Relaxed structures: K2PdC2

A uniaxial stress strained K2PdC2 along [0001]. Positive strain is tensile. Indices refer to the conventional cell of the ordered crystal (P-3m1). The atoms and the rest of the lattice relaxed, so that the only stress is the imposed one.

K2PdC2 (P-3m1), -1.2% uniaxial strain along [0001], relaxed in PBE (Quantum ESPRESSO):
{"group": "P-3m1", "cell": {"a": 5.178, "c": 5.222}, "sites": [["C", "2c", 0, 0, 0.3786], ["K", "2d", "1/3", "2/3", 0.281], ["Pd", "1a", 0, 0, 0]]}

K2PdC2 (P-3m1), +1.2% uniaxial strain along [0001], relaxed in PBE (Quantum ESPRESSO):
{"group": "P-3m1", "cell": {"a": 5.153, "c": 5.348}, "sites": [["C", "2c", 0, 0, 0.3807], ["K", "2d", "1/3", "2/3", 0.2788], ["Pd", "1a", 0, 0, 0]]}

K2PdC2 (P-3m1), +2.4% uniaxial strain along [0001], relaxed in PBE (Quantum ESPRESSO):
{"group": "P-3m1", "cell": {"a": 5.141, "c": 5.412}, "sites": [["C", "2c", 0, 0, 0.3819], ["K", "2d", "1/3", "2/3", 0.2772], ["Pd", "1a", 0, 0, 0]]}

K2PdC2 (P-3m1), +2.4% uniaxial strain along [0001], other dimensions held, relaxed in PBE (Quantum ESPRESSO):
{"group": "P-3m1", "cell": {"a": 5.166, "c": 5.412}, "sites": [["C", "2c", 0, 0, 0.3818], ["K", "2d", "1/3", "2/3", 0.2771], ["Pd", "1a", 0, 0, 0]]}
